Relaxed structures from a DFT study of Ti on Hf's site in HfSiO4 (I41/amd)

They can include metastable forms and reference structures, such as a clean host or a free molecule. Learned potentials proposed many of the starting structures, and made any amorphous part.

A periodic cell (Hf41O168Si42Ti, charge -2, atomic moments summing to 1.8 μB), relaxed in r2SCAN:
252
Lattice="-13.1625 0 5.9708 -6.5812 -13.1625 0 3.2906 3.2906 14.927" pbc="T T T"
O -4.451 -8.241 0.37
Si -3.29 -4.933 0.748
O -6.581 -10.358 1.098
O -6.581 -12.788 1.204
O -9.866 -12.739 1.822
O -3.283 -6.137 1.839
O -3.295 -3.712 1.824
Si -6.582 -11.511 2.215
Si -6.582 -4.878 2.245
Hf -3.291 -1.642 2.24
O -1.221 -1.663 2.657
O -5.357 -1.615 2.662
O -7.854 -8.228 2.77
O -5.308 -8.227 2.77
O -11.949 -11.523 3.318
O -7.793 -11.506 3.321
O -7.796 -4.904 3.337
O -5.368 -4.906 3.338
Hf -9.868 -11.507 3.726
Si -6.582 -8.218 3.749
Hf -9.872 -4.941 3.731
Hf -3.294 -4.94 3.732
Si -6.58 -1.629 3.732
O -9.873 -2.863 4.144
O -3.291 -2.861 4.15
O -3.283 -0.425 4.147
O -9.901 -9.455 4.164
O -9.897 -6.995 4.164
O -3.266 -6.995 4.166
O -13.141 -9.441 4.805
O -6.58 -9.434 4.847
O -13.141 -7.002 4.806
O -6.582 -7 4.843
O -6.579 -2.845 4.814
O -6.582 -0.419 4.819
O -0.002 -0.431 4.808
Hf -13.161 -11.508 5.221
Hf -6.583 -11.507 5.211
Si -9.88 -8.225 5.221
Hf -13.162 -4.933 5.223
Hf -6.583 -4.932 5.226
Si -9.87 -1.648 5.224
Si -3.289 -1.642 5.224
O -17.649 -11.538 5.62
O -15.225 -11.514 5.644
O -11.09 -11.525 5.641
O -8.653 -11.517 5.64
O -11.091 -4.926 5.642
O -8.657 -4.932 5.646
O -4.506 -4.933 5.647
O -2.071 -4.929 5.646
O -15.192 -8.227 6.269
O -11.087 -8.224 6.316
O -8.663 -8.224 6.305
O -4.501 -8.224 6.308
O -11.083 -1.655 6.306
O -8.654 -1.647 6.303
O -4.505 -1.64 6.305
O -2.073 -1.644 6.305
Si -16.45 -11.52 6.714
Si -9.872 -11.518 6.715
Hf -13.169 -8.223 6.719
Hf -6.584 -8.223 6.715
Si -9.875 -4.933 6.719
Si -3.289 -4.934 6.723
Hf -13.164 -1.638 6.709
Hf -6.582 -1.639 6.713
O -13.155 -10.3 7.131
O -6.583 -10.3 7.139
O -13.158 -6.149 7.133
O -6.584 -6.148 7.14
O -13.163 -3.72 7.128
O -6.583 -3.714 7.132
O -6.58 0.429 7.135
O 0.002 0.428 7.128
O -16.437 -10.318 7.808
O -9.872 -10.302 7.796
O -3.289 -6.153 7.799
O -9.876 -6.149 7.8
O -9.87 -3.719 7.802
O -3.29 -3.714 7.796
O -9.873 0.421 7.792
O -3.29 0.429 7.797
Si -13.162 -11.515 8.21
Hf -16.5 -8.228 8.182
Hf -9.879 -8.226 8.204
Hf -3.292 -8.226 8.212
Si -13.162 -4.932 8.209
Si -6.583 -4.93 8.213
Hf -9.876 -1.644 8.21
Hf -3.29 -1.645 8.215
Si -0.001 1.643 8.209
O -14.385 -8.226 8.614
O -11.948 -8.226 8.634
O -7.805 -8.222 8.621
O -5.369 -8.228 8.623
O -11.941 -1.664 8.631
O -7.799 -1.644 8.621
O -5.368 -1.642 8.622
O -1.213 -1.642 8.621
O -18.533 -11.509 9.291
O -14.375 -11.521 9.292
O -11.945 -11.513 9.289
O -14.375 -4.928 9.293
O -11.945 -4.934 9.29
O -7.8 -4.93 9.29
O -5.364 -4.93 9.283
O -1.218 1.637 9.287
O 1.216 1.643 9.289
Hf -16.459 -11.508 9.697
Si -13.178 -8.226 9.698
Si -6.588 -8.228 9.7
Hf -9.869 -4.934 9.707
Hf -3.288 -4.932 9.716
Si -13.163 -1.648 9.7
Si -6.584 -1.643 9.702
Si 0.004 -1.644 9.702
Hf -3.291 1.644 9.704
O -16.425 -9.455 10.137
O -9.87 -9.444 10.114
O -9.872 -7.01 10.115
O -3.291 -7.018 10.122
O -9.868 -2.861 10.12
O -3.289 -2.847 10.103
O -9.87 -0.428 10.113
O -3.292 -0.425 10.113
O -6.604 -9.451 10.769
O -13.171 -9.442 10.782
O -13.171 -7.01 10.782
O -6.583 -7.01 10.776
O -13.162 -2.861 10.786
O -6.588 -2.859 10.778
O -6.585 -0.426 10.778
O 0.006 -0.426 10.777
Si -16.447 -8.225 11.193
Si -9.871 -8.227 11.194
Si -3.291 -8.245 11.197
Hf -13.164 -4.934 11.193
Hf -6.569 -4.934 11.204
Si -9.868 -1.641 11.195
Si -3.29 -1.642 11.199
Hf -6.585 1.643 11.195
Hf -0.001 1.644 11.198
O -17.672 -11.522 11.608
O -15.236 -11.526 11.611
O -11.091 -4.936 11.605
O -8.661 -4.936 11.609
O -4.504 -4.905 11.577
O -2.073 -4.905 11.575
O -4.509 1.642 11.607
O -2.079 1.639 11.604
O 2.076 1.653 11.605
O -4.533 -8.304 12.235
O -15.234 -8.224 12.283
O -11.091 -8.227 12.267
O -8.657 -8.225 12.274
O -11.087 -1.64 12.271
O -8.655 -1.641 12.277
O -4.518 -1.636 12.258
O -2.062 -1.635 12.259
Hf -13.163 -8.226 12.687
Hf -6.57 -8.227 12.687
Si -9.876 -4.935 12.688
Si -3.288 -4.948 12.688
Hf -6.573 -1.651 12.691
Hf -0.006 -1.653 12.691
Hf -13.16 -1.641 12.684
Si -9.874 1.641 12.684
Si -3.293 1.63 12.691
O -13.164 -10.3 13.099
O -6.595 -10.308 13.093
O -13.159 -6.15 13.098
O -6.58 -6.149 13.089
O -13.157 -3.717 13.101
O -6.585 -3.722 13.096
O -6.588 0.432 13.098
O 0.006 0.429 13.097
O -3.288 -6.296 13.53
O -3.289 -3.702 13.705
O -16.455 -10.303 13.759
O -9.875 -10.299 13.755
O -9.89 -6.156 13.761
O -9.889 -3.714 13.76
O -9.875 0.427 13.767
O -3.292 0.422 13.771
Hf -9.87 -8.224 14.177
Hf -3.29 -8.18 14.198
Si -13.159 -4.934 14.181
Si -6.583 -4.939 14.191
Hf -3.29 -1.703 14.206
Hf -9.869 -1.647 14.182
Si -6.584 1.646 14.179
Si -0.002 1.644 14.179
O -14.376 -8.228 14.593
O -11.947 -8.224 14.587
O -7.808 -8.224 14.597
O -5.384 -8.248 14.575
O -11.945 -1.641 14.59
O -7.804 -1.645 14.599
O -5.379 -1.628 14.582
O -1.202 -1.629 14.583
O -14.38 -4.935 15.249
O -7.845 -4.935 15.223
O -11.947 -4.935 15.261
O -5.422 -4.948 15.296
O -7.802 1.647 15.256
O 1.213 1.638 15.259
O -5.37 1.653 15.258
O -1.216 1.655 15.259
Si -13.159 -8.227 15.672
Si -6.583 -8.229 15.67
Hf -9.869 -4.934 15.683
Si -6.581 -1.64 15.674
Hf -9.872 1.647 15.672
Hf -3.291 1.657 15.663
Ti -3.29 -4.837 15.79
O -16.453 -9.447 16.062
O -9.877 -9.432 16.081
O -9.879 -7.007 16.086
O -9.878 -2.854 16.084
O -3.291 -2.74 16.064
O -9.876 -0.425 16.087
O -3.29 -0.342 16.13
O -13.145 -9.448 16.742
O -13.162 -7.009 16.747
O -13.156 -2.86 16.748
O -6.58 -0.418 16.748
O -6.598 -7.025 16.762
O -6.588 -2.844 16.764
Hf -6.537 -4.937 17.139
Si -9.876 -8.222 17.166
Hf -13.168 -4.935 17.172
Si -9.875 -1.641 17.167
Hf -6.577 1.649 17.168
O -11.082 -4.931 17.586
O -8.648 -4.931 17.566
O -8.655 1.652 17.576
O -4.51 1.671 17.587
O -15.212 -8.303 18.207
O -11.09 -8.222 18.246
O -11.091 -1.646 18.246
O -8.658 -1.635 18.244
Hf -13.173 -8.226 18.658
Si -9.854 -4.93 18.654
Si -9.871 1.656 18.661
O -13.164 -6.15 19.061
O -13.16 -3.723 19.068
O -6.572 2.856 19.07
O -9.872 0.425 19.727
O -9.87 2.856 19.751
Si -13.161 -4.94 20.161
O -11.94 -1.648 20.57

A periodic cell (Hf41O168Si42Ti, charge -1, atomic moments summing to 0.9 μB), relaxed in r2SCAN:
252
Lattice="-13.1625 0 5.9708 -6.5812 -13.1625 0 3.2906 3.2906 14.927" pbc="T T T"
O -4.487 -8.225 0.346
Si -3.287 -4.933 0.747
O -6.581 -10.318 1.146
O -6.581 -12.745 1.175
O -9.872 -12.738 1.825
O -3.28 -6.143 1.831
O -3.29 -3.715 1.826
Si -6.582 -11.505 2.235
Si -6.581 -4.945 2.236
Hf -3.291 -1.645 2.238
O -7.808 -8.225 2.665
O -5.355 -8.224 2.666
O -5.363 -1.642 2.656
O -1.217 -1.648 2.655
O -11.949 -11.523 3.32
O -7.797 -11.518 3.324
O -7.797 -4.933 3.325
O -5.365 -4.934 3.325
Hf -9.869 -11.512 3.727
Si -6.582 -8.226 3.716
Hf -9.868 -4.941 3.728
Hf -3.294 -4.941 3.729
Si -6.581 -1.646 3.732
O -9.872 -9.447 4.149
O -9.873 -7.006 4.149
O -3.291 -7.006 4.149
O -9.872 -2.863 4.146
O -3.29 -2.862 4.147
O -3.289 -0.429 4.147
O -13.154 -9.443 4.806
O -6.582 -9.441 4.812
O -13.153 -7.007 4.806
O -6.582 -7.012 4.813
O -6.581 -2.861 4.814
O -6.581 -0.429 4.813
O -0.001 -0.43 4.815
Hf -13.163 -11.514 5.223
Hf -6.582 -11.511 5.215
Si -9.874 -8.227 5.221
Hf -13.162 -4.934 5.223
Hf -6.581 -4.942 5.216
Si -9.871 -1.646 5.224
Si -3.29 -1.646 5.225
O -17.659 -11.526 5.633
O -15.231 -11.519 5.639
O -11.088 -11.52 5.638
O -8.655 -11.519 5.641
O -11.087 -4.933 5.639
O -8.654 -4.935 5.641
O -4.507 -4.935 5.642
O -2.073 -4.935 5.64
O -15.223 -8.226 6.288
O -11.089 -8.227 6.305
O -8.659 -8.227 6.305
O -4.507 -8.227 6.306
O -11.086 -1.647 6.305
O -8.654 -1.647 6.304
O -4.506 -1.646 6.306
O -2.074 -1.646 6.306
Si -16.45 -11.52 6.717
Si -9.873 -11.519 6.718
Hf -13.171 -8.225 6.715
Hf -6.583 -8.227 6.702
Si -9.872 -4.936 6.718
Si -3.29 -4.936 6.719
Hf -13.164 -1.635 6.715
Hf -6.581 -1.646 6.716
O -13.162 -10.302 7.13
O -6.583 -10.301 7.13
O -6.581 -6.153 7.131
O -13.161 -6.149 7.13
O -13.161 -3.716 7.13
O -6.579 -3.72 7.131
O -6.58 0.427 7.131
O 0.001 0.43 7.131
O -16.444 -10.31 7.802
O -9.873 -10.303 7.799
O -9.873 -6.153 7.798
O -3.29 -6.152 7.799
O -9.871 -3.72 7.799
O -3.289 -3.72 7.799
O -9.871 0.424 7.796
O -3.291 0.427 7.798
Si -13.163 -11.518 8.21
Hf -16.494 -8.226 8.181
Hf -9.878 -8.228 8.205
Hf -3.294 -8.226 8.21
Si -13.162 -4.933 8.209
Si -6.58 -4.937 8.21
Hf -9.874 -1.644 8.21
Hf -3.29 -1.647 8.216
Si -0.001 1.646 8.21
O -14.388 -8.227 8.616
O -11.951 -8.227 8.624
O -7.801 -8.228 8.62
O -5.368 -8.228 8.62
O -11.944 -1.649 8.627
O -7.798 -1.647 8.622
O -5.364 -1.646 8.622
O -1.215 -1.645 8.622
O -18.528 -11.519 9.296
O -14.377 -11.522 9.292
O -11.946 -11.517 9.29
O -14.376 -4.931 9.292
O -11.945 -4.935 9.289
O -7.797 -4.937 9.289
O -5.364 -4.937 9.29
O -1.218 1.645 9.289
O 1.216 1.646 9.29
Hf -16.458 -11.511 9.699
Si -13.176 -8.227 9.697
Si -6.585 -8.228 9.7
Hf -9.872 -4.938 9.704
Hf -3.289 -4.937 9.718
Si -13.162 -1.645 9.703
Si -6.581 -1.646 9.701
Si 0.001 -1.644 9.702
Hf -3.292 1.642 9.706
O -16.455 -9.447 10.12
O -9.874 -9.446 10.115
O -9.874 -7.013 10.115
O -3.291 -7.012 10.114
O -9.871 -2.862 10.116
O -3.29 -2.86 10.115
O -9.87 -0.429 10.116
O -3.291 -0.43 10.117
O -13.169 -9.443 10.78
O -6.585 -9.444 10.779
O -13.169 -7.011 10.78
O -6.584 -7.011 10.778
O -13.162 -2.861 10.784
O -6.583 -2.863 10.779
O -6.582 -0.43 10.781
O 0.002 -0.428 10.78
Si -16.456 -8.226 11.191
Si -9.874 -8.229 11.195
Si -3.292 -8.225 11.2
Hf -13.163 -4.937 11.194
Hf -6.575 -4.937 11.204
Si -9.87 -1.645 11.195
Si -3.29 -1.647 11.2
Hf -6.583 1.645 11.195
Hf -0.001 1.645 11.198
O -17.67 -11.519 11.611
O -15.238 -11.518 11.61
O -11.09 -4.937 11.608
O -8.658 -4.938 11.605
O -4.504 -4.936 11.607
O -2.074 -4.935 11.607
O -4.508 1.639 11.61
O -2.077 1.639 11.609
O 2.075 1.653 11.61
O -15.239 -8.227 12.275
O -11.092 -8.23 12.273
O -8.658 -8.229 12.274
O -4.513 -8.225 12.27
O -11.087 -1.645 12.275
O -8.655 -1.645 12.275
O -4.511 -1.647 12.271
O -2.07 -1.645 12.271
Hf -13.167 -8.227 12.684
Hf -6.578 -8.223 12.69
Si -9.873 -4.938 12.688
Si -3.289 -4.935 12.702
Hf -13.162 -1.644 12.688
Hf -6.575 -1.65 12.692
Hf -0.003 -1.649 12.692
Si -9.873 1.645 12.689
Si -3.292 1.632 12.692
O -13.164 -10.301 13.101
O -6.586 -10.302 13.098
O -13.162 -6.153 13.101
O -6.584 -6.152 13.094
O -13.161 -3.719 13.102
O -6.583 -3.72 13.094
O -6.586 0.43 13.098
O 0.004 0.43 13.099
O -16.455 -10.301 13.769
O -9.874 -10.306 13.765
O -9.878 -6.156 13.764
O -3.29 -6.161 13.753
O -9.877 -3.719 13.764
O -3.289 -3.709 13.753
O -9.873 0.428 13.768
O -3.292 0.42 13.773
Hf -9.872 -8.23 14.18
Hf -3.291 -8.184 14.209
Si -13.16 -4.936 14.182
Si -6.572 -4.936 14.184
Hf -3.289 -1.685 14.209
Hf -9.87 -1.648 14.182
Si -6.584 1.645 14.18
Si -0.001 1.645 14.18
O -14.38 -8.228 14.592
O -11.949 -8.229 14.591
O -7.804 -8.229 14.594
O -5.375 -8.235 14.589
O -11.945 -1.643 14.592
O -7.802 -1.644 14.595
O -5.374 -1.636 14.589
O -1.206 -1.636 14.589
O -7.811 -4.936 15.244
O -14.378 -4.936 15.26
O -11.945 -4.937 15.262
O -5.384 -4.935 15.272
O -7.8 1.646 15.259
O -5.368 1.646 15.26
O -1.217 1.646 15.259
O 1.215 1.645 15.259
Si -13.164 -8.228 15.672
Si -6.585 -8.229 15.673
Hf -9.863 -4.937 15.678
Ti -3.29 -4.931 15.672
Si -6.584 -1.642 15.674
Hf -9.872 1.649 15.677
Hf -3.291 1.636 15.671
O -16.454 -9.442 16.087
O -9.874 -9.446 16.085
O -9.875 -7.014 16.085
O -9.873 -2.858 16.086
O -3.29 -2.841 16.074
O -9.874 -0.425 16.088
O -3.29 -0.416 16.102
O -13.162 -7.01 16.749
O -13.16 -2.861 16.75
O -13.164 -9.443 16.752
O -6.592 -7.019 16.757
O -6.591 -2.852 16.757
O -6.582 -0.423 16.751
Hf -6.542 -4.936 17.138
Si -9.873 -8.23 17.165
Hf -13.162 -4.936 17.176
Si -9.872 -1.643 17.167
Hf -6.581 1.645 17.168
O -11.082 -4.935 17.578
O -8.646 -4.936 17.572
O -4.508 1.648 17.582
O -8.656 1.652 17.582
O -15.234 -8.226 18.242
O -11.09 -8.229 18.244
O -11.089 -1.643 18.245
O -8.656 -1.639 18.247
Hf -13.168 -8.222 18.662
Si -9.859 -4.934 18.653
Si -9.872 1.659 18.664
O -13.159 -6.152 19.066
O -13.159 -3.72 19.066
O -6.578 2.86 19.071
O -9.872 0.434 19.737
O -9.872 2.872 19.745
Si -13.171 -4.936 20.154
O -11.94 -1.644 20.566

A periodic cell (Hf15O64Si16Ti, charge -1, atomic moments summing to 0.9 μB), relaxed in r2SCAN:
96
Lattice="6.5812 -6.5812 5.9708 6.5812 6.5812 5.9708 -6.5812 -6.5812 5.9708" pbc="T T T"
O -1.21 -1.655 2.647
O 1.221 -1.659 2.661
Si 0.002 -1.655 3.734
Hf 3.289 1.635 3.731
O 3.318 -2.868 4.149
O 3.308 -0.44 4.145
O -0.004 -2.878 4.804
O -0.001 -0.432 4.802
Hf -0.001 -4.957 5.217
Si 3.325 -1.651 5.244
O -4.506 -4.929 5.64
O -2.074 -4.949 5.639
O 2.073 -4.938 5.635
O 4.502 -4.947 5.637
O 2.071 1.631 5.638
O 4.5 1.636 5.636
O 2.07 -1.659 6.284
O 4.512 -1.637 6.347
Ti 6.662 -1.667 6.57
Si -3.292 -4.942 6.718
Si 3.288 -4.942 6.717
Hf 0.011 -1.655 6.726
Si 3.287 1.634 6.718
Hf 6.585 4.928 6.72
O -0.001 -6.162 7.132
O 6.579 -6.143 7.136
O 0 -3.733 7.131
O 6.588 -3.695 7.099
O 6.58 0.399 7.096
O 6.575 2.838 7.138
O -3.294 -6.163 7.794
O 3.292 -6.163 7.79
O -3.283 -3.731 7.799
O 3.276 -3.736 7.803
O 3.273 0.43 7.807
O 3.295 2.856 7.791
Hf -3.289 -8.235 8.213
Hf 3.292 -8.234 8.209
Si -0.002 -4.947 8.212
Si 6.582 -4.898 8.193
Hf 3.322 -1.653 8.21
Si 6.579 1.593 8.195
O -1.214 -8.229 8.596
O 1.222 -8.234 8.608
O -1.232 -1.656 8.632
O 1.204 -1.656 8.617
O 7.78 -1.661 8.638
O 5.228 -1.665 8.831
O 1.215 -4.955 9.287
O -1.222 -4.944 9.286
O 5.365 -4.912 9.281
O 7.798 -4.927 9.281
O 5.364 1.605 9.285
O 7.798 1.622 9.28
Si -0.001 -8.243 9.681
Hf 3.286 -4.936 9.704
Si -0.008 -1.659 9.704
Si 6.562 -1.658 9.699
Hf 3.285 1.626 9.704
Hf 9.872 1.637 9.701
O 3.301 -9.452 10.111
O 3.305 -7.019 10.11
O 3.214 -2.888 10.145
O 9.871 -2.875 10.122
O 3.219 -0.423 10.144
O 9.866 -0.435 10.122
O -0.01 -9.482 10.714
O -0.001 -7.022 10.744
O -0.002 -2.877 10.788
O 6.616 -2.871 10.805
O 0 -0.441 10.788
O 6.616 -0.44 10.799
Hf -0.001 -11.51 11.202
Si 3.312 -8.235 11.195
Hf 0.001 -4.971 11.206
Hf 6.581 -4.935 11.189
Si 3.268 -1.656 11.196
Si 9.873 -1.655 11.194
O 2.074 -4.96 11.612
O 4.509 -4.942 11.609
O 2.115 -8.228 12.286
O 4.532 -8.239 12.266
O 2.069 -1.654 12.299
O 4.502 -1.655 12.257
O 8.667 -1.656 12.282
O 11.092 -1.653 12.272
Si 3.291 -4.947 12.687
Hf 6.586 -1.656 12.668
O 6.582 -6.161 13.097
O 6.578 -3.73 13.109
O 3.299 -6.158 13.77
O 3.289 -3.728 13.766
Hf 3.244 -8.233 14.174
Si 6.579 -4.951 14.182
O 5.359 -4.964 15.255
O 7.797 -4.949 15.257

A periodic cell (Hf15O64Si16Ti, charge +2), relaxed in HSE06:
96
Lattice="6.5812 -6.5812 5.9708 6.5812 6.5812 5.9708 -6.5812 -6.5812 5.9708" pbc="T T T"
O -1.194 -1.668 2.65
O 1.223 -1.645 2.68
Si -0.002 -1.657 3.744
Hf 3.29 1.633 3.746
O 3.32 -2.849 4.157
O 3.299 -0.429 4.169
O -0.036 -2.853 4.844
O -0.042 -0.459 4.839
Hf -0.008 -4.95 5.215
Si 3.31 -1.644 5.229
O -2.09 -4.914 5.645
O 2.07 -4.89 5.628
O 4.501 -4.921 5.638
O 2.088 1.642 5.648
O 4.522 1.616 5.643
O -4.52 -4.895 5.659
O 2.111 -1.655 6.324
O 4.573 -1.61 6.294
Si -3.299 -4.907 6.731
Si 3.284 -4.91 6.706
Hf 0.035 -1.663 6.71
Si 3.306 1.635 6.723
Hf 6.613 4.941 6.751
Ti 6.359 -1.734 6.9
O 0.035 -6.161 7.117
O 6.583 -6.102 7.131
O 6.511 0.337 7.107
O 6.59 2.804 7.125
O -0.039 -3.726 7.158
O 6.569 -3.631 7.183
O -3.28 -6.129 7.807
O 3.278 -6.128 7.766
O -3.32 -3.696 7.822
O 3.31 -3.692 7.789
O 3.291 0.419 7.8
O 3.325 2.85 7.795
Hf -3.273 -8.212 8.23
Hf 3.326 -8.22 8.159
Si 0.01 -4.962 8.212
Si 6.589 -4.906 8.225
Si 6.561 1.568 8.194
Hf 3.261 -1.628 8.258
O 7.801 -1.656 8.506
O 1.246 -8.368 8.575
O -1.179 -1.651 8.61
O 1.22 -1.659 8.626
O 5.403 -1.673 8.611
O -1.173 -8.13 8.705
O -1.173 -5.036 9.333
O 1.222 -4.925 9.292
O 5.375 -4.91 9.293
O 7.799 -4.941 9.298
O 5.359 1.614 9.288
O 7.778 1.611 9.272
Si 0.075 -8.42 9.662
Hf 3.306 -4.894 9.685
Si 0.02 -1.65 9.71
Si 6.655 -1.658 9.679
Hf 3.283 1.654 9.709
Hf 9.859 1.663 9.703
O 3.322 -6.971 10.022
O 3.2 -9.415 10.11
O 3.312 -2.83 10.134
O 3.301 -0.425 10.136
O 9.892 -0.432 10.146
O 9.918 -2.854 10.15
O 6.625 -0.447 10.746
O -0.118 -9.508 10.797
O 0.574 -7.186 10.82
O 0.012 -2.861 10.792
O 6.639 -2.862 10.757
O 0.017 -0.454 10.792
Si 3.156 -8.146 11.075
Hf -0.016 -11.554 11.183
Hf 0.025 -4.868 11.212
Hf 6.582 -4.944 11.202
Si 3.314 -1.629 11.226
Si 9.909 -1.64 11.224
O 2.085 -4.928 11.618
O 4.503 -4.95 11.616
O 1.518 -7.826 11.718
O 4.115 -8.207 12.339
O 2.098 -1.638 12.298
O 4.53 -1.636 12.3
O 8.686 -1.643 12.27
O 11.123 -1.639 12.285
Si 3.296 -4.938 12.702
Hf 6.609 -1.654 12.663
O 6.583 -6.18 13.099
O 6.548 -3.738 13.101
O 3.242 -6.156 13.782
O 3.312 -3.718 13.778
Si 6.57 -4.963 14.173
Hf 3.354 -8.211 14.316
O 5.357 -4.988 15.246
O 7.783 -4.94 15.254

A periodic cell (Hf15O64Si16Ti), relaxed in HSE06:
96
Lattice="6.5812 -6.5812 5.9708 6.5812 6.5812 5.9708 -6.5812 -6.5812 5.9708" pbc="T T T"
O -1.212 -1.647 2.652
O 1.212 -1.647 2.653
Si 0 -1.646 3.731
Hf 3.289 1.644 3.729
O 3.314 -2.857 4.156
O 3.313 -0.435 4.155
O 0 -2.857 4.81
O 0 -0.435 4.81
Hf 0 -4.943 5.216
Si 3.348 -1.646 5.236
O -4.502 -4.937 5.641
O -2.077 -4.938 5.639
O 2.078 -4.938 5.638
O 4.502 -4.938 5.64
O 2.078 1.645 5.637
O 4.503 1.645 5.64
O 2.124 -1.646 6.307
O 4.586 -1.646 6.302
Si -3.29 -4.938 6.716
Si 3.29 -4.938 6.717
Hf 0 -1.645 6.716
Ti 6.583 -1.645 6.716
Si 3.29 1.645 6.715
Hf 6.584 4.937 6.719
O 0 -6.149 7.127
O 6.581 -6.104 7.127
O 0 -3.724 7.133
O 6.581 -3.642 7.131
O 6.581 0.349 7.132
O 6.581 2.812 7.126
O -3.289 -6.151 7.794
O 3.29 -6.15 7.795
O -3.29 -3.725 7.792
O 3.29 -3.725 7.792
O 3.291 0.434 7.792
O 3.291 2.857 7.794
Hf -3.285 -8.228 8.217
Hf 3.284 -8.228 8.218
Si 0 -4.939 8.208
Si 6.581 -4.88 8.197
Hf 3.309 -1.646 8.205
Si 6.582 1.588 8.197
O -1.207 -8.226 8.64
O 1.207 -8.227 8.64
O -1.214 -1.647 8.622
O 1.214 -1.647 8.621
O 5.385 -1.646 8.582
O 7.777 -1.645 8.58
O -1.21 -4.946 9.288
O 1.211 -4.946 9.287
O 5.37 -4.914 9.277
O 7.792 -4.914 9.278
O 5.37 1.623 9.277
O 7.793 1.622 9.278
Si 0 -8.228 9.729
Hf 3.292 -4.937 9.704
Si 0.001 -1.646 9.701
Si 6.581 -1.646 9.673
Hf 3.29 1.644 9.704
Hf 9.873 1.645 9.699
O 3.269 -9.439 10.126
O 3.269 -7.016 10.126
O 3.299 -2.857 10.116
O 9.864 -2.857 10.116
O 3.3 -0.435 10.116
O 9.864 -0.436 10.116
O 0 -9.424 10.821
O 0 -7.033 10.824
O 0 -2.86 10.782
O 6.582 -2.852 10.764
O 0 -0.433 10.782
O 6.582 -0.44 10.764
Hf 0 -11.5 11.2
Si 3.235 -8.228 11.206
Hf 0.003 -4.956 11.2
Hf 6.581 -4.93 11.186
Si 3.293 -1.646 11.194
Si 9.87 -1.646 11.195
O 2.079 -4.937 11.612
O 4.504 -4.936 11.61
O 1.996 -8.228 12.271
O 4.459 -8.228 12.277
O 2.08 -1.646 12.271
O 4.503 -1.646 12.276
O 8.66 -1.646 12.277
O 11.084 -1.646 12.271
Si 3.292 -4.936 12.688
Hf 6.582 -1.647 12.688
O 6.582 -6.148 13.103
O 6.582 -3.725 13.098
O 3.291 -6.15 13.763
O 3.292 -3.723 13.765
Hf 3.271 -8.228 14.173
Si 6.581 -4.935 14.179
O 5.371 -4.929 15.258
O 7.792 -4.928 15.258

A periodic cell (Hf15O64Si16Ti, charge -1, net moment 1 μB), relaxed in HSE06:
96
Lattice="6.5812 -6.5812 5.9708 6.5812 6.5812 5.9708 -6.5812 -6.5812 5.9708" pbc="T T T"
O -1.214 -1.647 2.656
O 1.215 -1.647 2.657
Si 0 -1.646 3.731
Hf 3.291 1.645 3.728
O 3.292 -2.858 4.146
O 3.292 -0.435 4.146
O 0 -2.861 4.806
O 0 -0.432 4.806
Hf -0.001 -4.94 5.217
Si 3.308 -1.646 5.233
O -4.495 -4.946 5.637
O -2.073 -4.937 5.643
O 2.074 -4.937 5.642
O 4.495 -4.946 5.635
O 2.075 1.645 5.641
O 4.495 1.653 5.635
O 2.072 -1.646 6.29
O 4.499 -1.646 6.314
Si -3.288 -4.939 6.717
Si 3.289 -4.939 6.716
Hf -0.001 -1.646 6.724
Ti 6.582 -1.646 6.716
Si 3.288 1.647 6.716
Hf 6.584 4.936 6.709
O 0.001 -6.15 7.132
O 6.581 -6.156 7.143
O 0.001 -3.728 7.134
O 6.581 -3.729 7.12
O 6.581 0.436 7.12
O 6.581 2.864 7.143
O -3.29 -6.155 7.79
O 3.29 -6.153 7.79
O -3.281 -3.732 7.796
O 3.282 -3.733 7.796
O 3.282 0.441 7.797
O 3.291 2.861 7.79
Hf -3.287 -8.227 8.214
Hf 3.287 -8.227 8.218
Si 0 -4.939 8.213
Si 6.582 -4.92 8.2
Hf 3.328 -1.646 8.187
Si 6.582 1.628 8.2
O -1.21 -8.227 8.626
O 1.21 -8.227 8.625
O -1.216 -1.647 8.625
O 1.217 -1.647 8.624
O 5.363 -1.646 8.631
O 7.801 -1.646 8.632
O -1.215 -4.942 9.284
O 1.216 -4.942 9.283
O 5.369 -4.935 9.286
O 7.793 -4.935 9.287
O 5.369 1.643 9.286
O 7.793 1.643 9.287
Si 0 -8.228 9.719
Hf 3.29 -4.936 9.704
Si 0.001 -1.646 9.702
Si 6.581 -1.646 9.685
Hf 3.289 1.643 9.705
Hf 9.873 1.644 9.699
O 3.29 -9.44 10.117
O 3.29 -7.015 10.117
O 3.296 -2.862 10.12
O 9.868 -2.861 10.12
O 3.296 -0.43 10.12
O 9.867 -0.431 10.12
O 0 -9.447 10.772
O 0 -7.009 10.772
O -0.001 -2.863 10.779
O 6.582 -2.856 10.778
O 0 -0.43 10.779
O 6.582 -0.436 10.778
Hf 0.002 -11.481 11.219
Si 3.274 -8.227 11.203
Hf 0.002 -4.974 11.219
Hf 6.58 -4.934 11.187
Si 3.293 -1.646 11.19
Si 9.87 -1.646 11.191
O 2.087 -4.928 11.608
O 4.508 -4.937 11.614
O 2.083 -8.227 12.282
O 4.51 -8.227 12.26
O 2.082 -1.646 12.269
O 4.504 -1.646 12.271
O 8.659 -1.646 12.272
O 11.081 -1.646 12.271
Si 3.293 -4.935 12.688
Hf 6.58 -1.647 12.687
O 6.582 -6.146 13.104
O 6.582 -3.724 13.103
O 3.3 -6.142 13.767
O 3.291 -3.719 13.761
Hf 3.254 -8.227 14.153
Si 6.581 -4.935 14.184
O 5.366 -4.932 15.255
O 7.797 -4.932 15.254
